Relaxed structures: Nb8AsP7

One point defect at a time was put into Nb8AsP7: As-on-P antisite (site 4 of 4); As-on-Nb antisite (site 2 of 5). The perfect cell has 32 atoms. Its lattice was held, and the atoms relaxed.

Nb8AsP7 (Cmm2), relaxed in PBEsol (VASP):
{"group": "Cmm2", "cell": {"a": 6.657, "b": 6.681, "c": 11.319}, "sites": [["As", "2a", 0, 0, 0.8338], ["Nb", "2a", 0, 0, 0.2514], ["Nb", "2b", 0, 0.5, 0.2512], ["Nb", "4c", 0.25, 0.25, 0.7468], ["Nb", "4d", 0.25, 0, 0.4991], ["Nb", "4e", 0, 0.2554, 0.0035], ["P", "2b", 0, 0.5, 0.8313], ["P", "4c", 0.25, 0.25, 0.3325], ["P", "4d", 0.2479, 0, 0.0843], ["P", "4e", 0, 0.25, 0.5804]]}

A neutral As-on-P antisite (site 4 of 4) in Nb8AsP7 (Cmm2), 32-atom cell, relaxed in r2SCAN (VASP):
32
Lattice="6.6962 0 0 0 -6.717 0 -3.3481 3.3585 -11.4706" pbc="T T T"
As 0 0 -9.572
P 3.348 0 -9.55
As 0 -3.359 -9.537
As 3.348 -3.359 -9.548
Nb -1.699 -1.649 -8.546
Nb 1.699 -1.649 -8.546
Nb -1.699 1.649 -8.546
Nb 1.699 1.649 -8.546
P 0 -1.676 -6.662
P 0 1.676 -6.662
P 3.348 -1.677 -6.643
P 3.348 1.677 -6.643
Nb 1.671 -3.359 -5.72
Nb 5.025 -3.359 -5.72
Nb 1.671 0 -5.714
Nb 5.025 0 -5.714
P 1.673 -5.038 -3.818
P 5.023 -5.038 -3.818
P 1.673 -1.679 -3.818
P 5.023 -1.679 -3.818
Nb 0 -3.359 -2.886
Nb 3.348 -3.359 -2.888
Nb 0 0 -2.882
Nb 3.348 0 -2.881
P 1.675 -3.359 -0.984
P 5.021 -3.359 -0.984
P 1.663 0 -0.976
P 5.033 0 -0.976
Nb 3.348 -5.044 -0.07
Nb 3.348 -1.673 -0.07
Nb 0 -5.009 -0.038
Nb 0 -1.708 -0.038

A neutral As-on-P antisite (site 4 of 4) in Nb8AsP7 (Cmm2), 32-atom cell, relaxed in PBEsol (VASP):
32
Lattice="6.6571 0 0 0 -6.6806 0 -3.3285 3.3403 -11.3187" pbc="T T T"
As 0 -3.34 -9.406
As 3.329 -3.34 -9.42
As 0 0 -9.444
P 3.329 0 -9.423
Nb -1.69 -1.639 -8.435
Nb 1.69 -1.639 -8.435
Nb -1.69 1.639 -8.435
Nb 1.69 1.639 -8.435
P 0 -1.666 -6.569
P 0 1.666 -6.569
P 3.329 -1.667 -6.548
P 3.329 1.667 -6.548
Nb -1.661 -3.34 -5.647
Nb 1.661 -3.34 -5.647
Nb 1.661 0 -5.641
Nb 4.996 0 -5.641
P 1.664 -5.01 -3.763
P 4.994 -5.01 -3.763
P 1.664 -1.67 -3.763
P 4.994 -1.67 -3.763
Nb 0 -3.34 -2.852
Nb 3.329 -3.34 -2.854
Nb 0 0 -2.847
Nb 3.329 0 -2.847
P 1.667 -3.34 -0.969
P 4.99 -3.34 -0.969
P 1.653 0 -0.959
P 5.005 0 -0.959
Nb 3.329 -5.018 -0.074
Nb 3.329 -1.662 -0.074
Nb 0 -4.981 -0.043
Nb 0 -1.7 -0.043

A neutral As-on-Nb antisite (site 2 of 5) in Nb8AsP7 (Cmm2), 32-atom cell, relaxed in r2SCAN (VASP):
32
Lattice="6.6962 0 0 0 -6.717 0 -3.3481 3.3585 -11.4706" pbc="T T T"
Nb 3.348 -1.644 -11.454
Nb 3.348 1.644 -11.454
P 0 -3.359 -9.535
As 3.348 -3.359 -9.541
As 0 0 -9.53
P 3.348 0 -9.503
Nb -1.678 -1.684 -8.548
Nb 1.678 -1.684 -8.548
Nb -1.678 1.684 -8.548
Nb 1.678 1.684 -8.548
P 0 -1.686 -6.666
P 3.348 -1.681 -6.657
P 0 1.686 -6.666
P 3.348 1.681 -6.657
Nb 1.682 -3.359 -5.703
Nb 5.014 -3.359 -5.703
Nb 1.68 0 -5.733
Nb 5.016 0 -5.733
P 1.748 -5.099 -3.826
P 4.949 -5.099 -3.826
P 1.748 -1.618 -3.826
P 4.949 -1.618 -3.826
As 0 -3.359 -3.406
Nb 0 0 -2.886
Nb 3.348 -3.359 -2.832
Nb 3.348 0 -2.829
P 1.719 -3.359 -0.947
P 4.977 -3.359 -0.947
P 1.609 0 -0.93
P 5.088 0 -0.93
Nb 3.348 -5.048 -0.008
Nb 3.348 -1.669 -0.008

A neutral As-on-Nb antisite (site 2 of 5) in Nb8AsP7 (Cmm2), 32-atom cell, relaxed in PBEsol (VASP):
32
Lattice="6.6571 0 0 0 -6.6806 0 -3.3285 3.3403 -11.3187" pbc="T T T"
Nb 3.329 -1.636 -11.31
Nb 3.329 1.636 -11.31
P 0 -3.34 -9.41
As 3.329 -3.34 -9.413
As 0 0 -9.41
P 3.329 0 -9.376
Nb -1.666 -1.674 -8.437
Nb 1.666 -1.674 -8.437
Nb -1.666 1.674 -8.437
Nb 1.666 1.674 -8.437
P 0 -1.681 -6.571
P 3.329 -1.673 -6.565
P 0 1.681 -6.571
P 3.329 1.673 -6.565
Nb 1.668 0 -5.662
Nb 4.989 0 -5.662
Nb 1.672 -3.34 -5.629
Nb 4.985 -3.34 -5.629
P 1.737 -5.07 -3.771
P 4.92 -5.07 -3.771
P 1.737 -1.611 -3.771
P 4.92 -1.611 -3.771
As 0 -3.34 -3.274
Nb 0 0 -2.85
Nb 3.329 -3.34 -2.815
Nb 3.329 0 -2.798
P 1.695 -3.34 -0.951
P 4.962 -3.34 -0.951
P 1.604 0 -0.915
P 5.053 0 -0.915
Nb 3.329 -5.024 -0.022
Nb 3.329 -1.657 -0.022
